CaAuCuGe2 (I-4m2)

This crystal was derived from CaPdCuGe2 (I-4m2) by replacing Pd by Au.

We optimised the atoms and lattice with plane-wave r2SCAN in our DFT code, keeping the symmetry. For comparison we relaxed it with PBEsol (our DFT code).

Computing times, on virtual CPUs of a shared AMD EPYC server
Method | k-points | One run
r2SCAN (our DFT code) | 9×9×9 | 73 s on 1 CPU
PBEsol (our DFT code) | 9×9×9 | 31 s on 1 CPU
MS-PBEl (VASP) | 9×9×9 | not given
LAK (VASP) | 9×9×9 | not given
HSE06 (our DFT code) | 7×7×7 | 67 s on 4 CPUs
One run is the wall time to compute the 5-atom cell from scratch, at fixed geometry with those k-points, plus any analysis of its bands, orbitals and charges, which differs between methods.

The plasma energy is the unscreened one, from the bands' slopes on the Fermi surface, which was sampled on a fine grid of its own, and not on the k-mesh. It is not the plasmon's energy, which is shifted by transitions between bands. Among metals that have been measured, Drude fits to optical data mostly come within 10% of such values for simple and noble metals. They are up to about 40% lower for transition metals and their compounds, and lower still for strongly correlated ones. The mean over directions is a root mean square. Spin-orbit coupling can matter with Au: in tests on metals with 5d elements, it lowered the plasma energy by 5% typically and 17% at most. The resistivity is only the part that phonons cause in a perfect, ordered crystal, by the Boltzmann equation with harmonic phonons and no thermal expansion. In tests, half of 74 compounds measured 1.1 to 2 times r2SCAN's value, or 1.2 to 2.1 times PBEsol's, in part from their defects. A quarter measured more, carbides often several times as much, and a few about a third less than was computed. Spin-orbit coupling is left out, and can matter with Au: in tests with Ta, W, Re, Ir and Pt, leaving it out put the resistivity 4 to 36% low. The mean over directions is the inverse of the mean conductivity, and is near a polycrystal's value.

{"space_group": "I-4m2 (No. 119)", "abc_angstrom": [4.256, 4.256, 10.413], "angles": [90, 90, 90], "sites": [["Ca", "2a", 0, 0, 0], ["Cu", "2d", 0.5, 0, 0.25], ["Ge", "4e", 0, 0, 0.3823], ["Au", "2c", 0, 0.5, 0.25]]}

Property | r2SCAN | PBEsol
Formation energy (eV/atom) | −0.428 | −0.438
Volume per atom (Å³) | 18.86 | 18.53
Resistivity from phonons at 300 K (mean over directions), in μΩ cm | 17.0 | 17.1
Drude plasma energy (mean over directions), in eV | 5.69 | 5.73

It has no band gap in r2SCAN. It has none in HSE06 either.

At 0 K, r2SCAN finds no imaginary vibration in a supercell of 135 atoms, though PBEsol in the program VASP finds almost no stiffness against one strain.